Relaxed structures: Cu2InGaSe4

Shear strain was applied to Cu2InGaSe4 between [001] and [100]. The strain is the decrease of the right angle between them, in hundredths of a radian. Only the atoms relaxed in the strained cells.

Cu2InGaSe4 (I-4), relaxed in PBEsol (GPAW):
{"group": "I-4", "cell": {"a": 5.675, "c": 11.377}, "sites": [["Cu", "2a", 0, 0, 0], ["Cu", "2c", 0, 0.5, 0.25], ["Ga", "2d", 0, 0.5, 0.75], ["In", "2b", 0, 0, 0.5], ["Se", "8g", 0.2295, 0.2371, 0.1304]]}

Cu2InGaSe4 (I-4), +1.5% shear strain between [001] and [100], relaxed in PBEsol (GPAW):
8
Lattice="5.6673 -2.7948 2.8375 5.7099 2.8802 -2.8375 -5.6673 2.7948 2.8375" pbc="T T T"
Cu 5.71 2.879 -2.824
In 5.689 0.039 0.01
Ga 2.866 2.861 0.002
Se 1.496 1.315 1.335
Se -1.45 4.316 1.296
Se 4.193 -1.462 1.528
Se 7.18 1.591 1.482
Cu 2.844 0.024 2.847

Cu2InGaSe4 (I-4), +3% shear strain between [001] and [100], relaxed in PBEsol (GPAW):
8
Lattice="5.6461 -2.7521 2.8375 5.7312 2.9229 -2.8375 -5.6461 2.7521 2.8375" pbc="T T T"
Cu 5.73 2.921 -2.811
In 5.69 0.077 0.019
Ga 2.887 2.884 0.004
Se 1.509 1.328 1.325
Se -1.416 4.303 1.289
Se 4.181 -1.432 1.52
Se 7.188 1.647 1.472
Cu 2.844 0.048 2.857

Cu2InGaSe4 (I-4), +4.5% shear strain between [001] and [100], relaxed in PBEsol (GPAW):
8
Lattice="5.6248 -2.7095 2.8375 5.7524 2.9656 -2.8375 -5.6248 2.7095 2.8375" pbc="T T T"
Cu 5.75 2.963 -2.797
In 5.691 0.115 0.029
Ga 2.908 2.908 0.005
Se 1.522 1.341 1.314
Se -1.382 4.289 1.282
Se 4.169 -1.402 1.513
Se 7.196 1.704 1.462
Cu 2.844 0.073 2.867
